Relaxed structures: Ga5NPAs3

In Ga5NPAs3, every Ga atom was replaced by B or Al. Each began in the structure of Ga5NPAs3, and the atoms and the lattice relaxed within its symmetry.

Ga5NPAs3 (Imm2), relaxed in PBEsol (VASP):
{"group": "Imm2", "cell": {"a": 3.823, "b": 3.823, "c": 26.674}, "sites": [["As", "2a", 0, 0, 0.148], ["As", "2a", 0, 0, 0.3602], ["As", "2a", 0, 0, 0.5384], ["Ga", "2b", 0, 0.5, 0.2031], ["Ga", "2b", 0, 0.5, 0.4149], ["Ga", "2b", 0, 0.5, 0.5929], ["Ga", "2b", 0, 0.5, 0.8056], ["Ga", "2b", 0, 0.5, 0.9835], ["N", "2a", 0, 0, 0.9492], ["P", "2a", 0, 0, 0.7543]]}

B5NPAs3 (Imm2), unstable to distortion according to a learned potential, relaxed in PBEsol (VASP):
{"group": "Imm2", "cell": {"a": 3.198, "b": 3.198, "c": 22.548}, "sites": [["As", "2a", 0, 0, 0.149], ["As", "2a", 0, 0, 0.3578], ["As", "2a", 0, 0, 0.5405], ["B", "2b", 0, 0.5, 0.2042], ["B", "2b", 0, 0.5, 0.4126], ["B", "2b", 0, 0.5, 0.5947], ["B", "2b", 0, 0.5, 0.8029], ["B", "2b", 0, 0.5, 0.9857], ["N", "2a", 0, 0, 0.9491], ["P", "2a", 0, 0, 0.7535]]}

B5NPAs3 (Imm2), unstable to distortion according to a learned potential, relaxed in r2SCAN (VASP):
{"group": "Imm2", "cell": {"a": 3.209, "b": 3.209, "c": 22.584}, "sites": [["As", "2a", 0, 0, 0.1491], ["As", "2a", 0, 0, 0.3575], ["As", "2a", 0, 0, 0.5409], ["B", "2b", 0, 0.5, 0.204], ["B", "2b", 0, 0.5, 0.4118], ["B", "2b", 0, 0.5, 0.5949], ["B", "2b", 0, 0.5, 0.8028], ["B", "2b", 0, 0.5, 0.9865], ["N", "2a", 0, 0, 0.9492], ["P", "2a", 0, 0, 0.7534]]}

Al5NPAs3 (Imm2), relaxed in PBEsol (VASP):
{"group": "Imm2", "cell": {"a": 3.825, "b": 3.825, "c": 26.197}, "sites": [["Al", "2b", 0, 0.5, 0.0228], ["Al", "2b", 0, 0.5, 0.1912], ["Al", "2b", 0, 0.5, 0.4103], ["Al", "2b", 0, 0.5, 0.5787], ["Al", "2b", 0, 0.5, 0.797], ["As", "2a", 0, 0, 0.1352], ["As", "2a", 0, 0, 0.3536], ["As", "2a", 0, 0, 0.9663], ["N", "2a", 0, 0, 0.5508], ["P", "2a", 0, 0, 0.7441]]}

Al5NPAs3 (Imm2), relaxed in r2SCAN (VASP):
{"group": "Imm2", "cell": {"a": 3.814, "b": 3.814, "c": 26.365}, "sites": [["Al", "2b", 0, 0.5, 0.0212], ["Al", "2b", 0, 0.5, 0.1918], ["Al", "2b", 0, 0.5, 0.4096], ["Al", "2b", 0, 0.5, 0.5803], ["Al", "2b", 0, 0.5, 0.7971], ["As", "2a", 0, 0, 0.1362], ["As", "2a", 0, 0, 0.3534], ["As", "2a", 0, 0, 0.9652], ["N", "2a", 0, 0, 0.5507], ["P", "2a", 0, 0, 0.7445]]}

Al5NPAs3 (Imm2), held on the lattice of Ga5NPAs3, relaxed in HSE06 (VASP):
{"group": "Imm2", "cell": {"a": 3.831, "b": 3.831, "c": 26.764}, "sites": [["Al", "2b", 0, 0.5, 0.2028], ["Al", "2b", 0, 0.5, 0.4192], ["Al", "2b", 0, 0.5, 0.5906], ["Al", "2b", 0, 0.5, 0.808], ["Al", "2b", 0, 0.5, 0.9793], ["As", "2a", 0, 0, 0.1467], ["As", "2a", 0, 0, 0.3635], ["As", "2a", 0, 0, 0.5351], ["N", "2a", 0, 0, 0.9493], ["P", "2a", 0, 0, 0.7554]]}

Al5NPAs3 (Imm2), held on the lattice of Ga5NPAs3, relaxed in PBEsol (VASP):
{"group": "Imm2", "cell": {"a": 3.823, "b": 3.823, "c": 26.674}, "sites": [["Al", "2a", 0, 0, 0.203], ["Al", "2a", 0, 0, 0.4202], ["Al", "2a", 0, 0, 0.5901], ["Al", "2a", 0, 0, 0.8084], ["Al", "2a", 0, 0, 0.9782], ["As", "2b", 0, 0.5, 0.1466], ["As", "2b", 0, 0.5, 0.3642], ["As", "2b", 0, 0.5, 0.5344], ["N", "2b", 0, 0.5, 0.9493], ["P", "2b", 0, 0.5, 0.7556]]}

Al5NPAs3 (Imm2), held on the lattice of Ga5NPAs3, relaxed in r2SCAN (VASP):
{"group": "Imm2", "cell": {"a": 3.827, "b": 3.828, "c": 26.734}, "sites": [["Al", "2b", 0, 0.5, 0.0204], ["Al", "2b", 0, 0.5, 0.1921], ["Al", "2b", 0, 0.5, 0.4093], ["Al", "2b", 0, 0.5, 0.581], ["Al", "2b", 0, 0.5, 0.7972], ["As", "2a", 0, 0, 0.1367], ["As", "2a", 0, 0, 0.3532], ["As", "2a", 0, 0, 0.9647], ["N", "2a", 0, 0, 0.5507], ["P", "2a", 0, 0, 0.7447]]}
